Relaxed structures: CaHgBr2

In CaHgBr2, every Hg atom was replaced by Zn or Cd. Each began in the structure of CaHgBr2, and the atoms and the lattice relaxed within its symmetry.

CaHgBr2 (R-3m), relaxed in r2SCAN+rVV10+SOC (our DFT code):
{"group": "R-3m", "cell": {"a": 4.15, "c": 27.528}, "sites": [["Br", "6c", 0, 0, 0.2753], ["Ca", "3a", 0, 0, 0], ["Hg", "3b", 0, 0, 0.5]]}

CaHgBr2 (R-3m), relaxed in LDA (CP2K):
{"group": "R-3m", "cell": {"a": 4.094, "c": 26.125}, "sites": [["Br", "6c", 0, 0, 0.2729], ["Ca", "3a", 0, 0, 0], ["Hg", "3b", 0, 0, 0.5]]}

CaZnBr2 (R-3m), unstable to distortion according to a learned potential, relaxed in PBEsol (our DFT code) (doubtful: two programs disagree under PBEsol):
{"group": "R-3m", "cell": {"a": 4.134, "c": 27.849}, "sites": [["Br", "6c", 0, 0, 0.2763], ["Ca", "3a", 0, 0, 0], ["Zn", "3b", 0, 0, 0.5]]}

CaZnBr2 (R-3m), unstable to distortion according to a learned potential, relaxed in r2SCAN+rVV10+SOC (our DFT code):
{"group": "R-3m", "cell": {"a": 4.159, "c": 27.907}, "sites": [["Br", "6c", 0, 0, 0.2762], ["Ca", "3a", 0, 0, 0], ["Zn", "3b", 0, 0, 0.5]]}

CaZnBr2 (R-3m), unstable to distortion according to a learned potential, relaxed in LDA (CP2K) (doubtful: it relaxed to a cell whose proportions differ from the given one's by over 8%):
{"group": "R-3m", "cell": {"a": 4.086, "c": 25.991}, "sites": [["Br", "6c", 0, 0, 0.2723], ["Ca", "3a", 0, 0, 0], ["Zn", "3b", 0, 0, 0.5]]}

CaCdBr2 (R-3m), unstable to distortion according to a learned potential, relaxed in PBEsol (our DFT code) (doubtful: two programs disagree under PBEsol):
{"group": "R-3m", "cell": {"a": 4.109, "c": 29.006}, "sites": [["Br", "6c", 0, 0, 0.2781], ["Ca", "3a", 0, 0, 0], ["Cd", "3b", 0, 0, 0.5]]}

CaCdBr2 (R-3m), unstable to distortion according to a learned potential, relaxed in r2SCAN+rVV10+SOC (our DFT code):
{"group": "R-3m", "cell": {"a": 4.128, "c": 28.683}, "sites": [["Br", "6c", 0, 0, 0.2772], ["Ca", "3a", 0, 0, 0], ["Cd", "3b", 0, 0, 0.5]]}

CaCdBr2 (R-3m), unstable to distortion according to a learned potential, relaxed in LDA (CP2K):
{"group": "R-3m", "cell": {"a": 4.061, "c": 27.05}, "sites": [["Br", "6c", 0, 0, 0.2742], ["Ca", "3a", 0, 0, 0], ["Cd", "3b", 0, 0, 0.5]]}

CaZnBr2 (R-3m), held on the lattice of CaHgBr2, relaxed in r2SCAN (our DFT code):
{"group": "R-3m", "cell": {"a": 4.21, "c": 28.713}, "sites": [["Br", "6c", 0, 0, 0.2784], ["Ca", "3a", 0, 0, 0], ["Zn", "3b", 0, 0, 0.5]]}

CaZnBr2 (R-3m), held on the lattice of CaHgBr2, relaxed in PBEsol (our DFT code):
{"group": "R-3m", "cell": {"a": 4.15, "c": 28.121}, "sites": [["Br", "6c", 0, 0, 0.2771], ["Ca", "3a", 0, 0, 0], ["Zn", "3b", 0, 0, 0.5]]}

CaZnBr2 (R-3m), held on the lattice of CaHgBr2, relaxed in r2SCAN+rVV10+SOC (our DFT code):
{"group": "R-3m", "cell": {"a": 4.15, "c": 27.53}, "sites": [["Br", "6c", 0, 0, 0.2754], ["Ca", "3a", 0, 0, 0], ["Zn", "3b", 0, 0, 0.5]]}

CaZnBr2 (R-3m), held on the lattice of CaHgBr2, relaxed in LDA (CP2K):
{"group": "R-3m", "cell": {"a": 4.094, "c": 26.122}, "sites": [["Br", "6c", 0, 0, 0.2727], ["Ca", "3a", 0, 0, 0], ["Zn", "3b", 0, 0, 0.5]]}
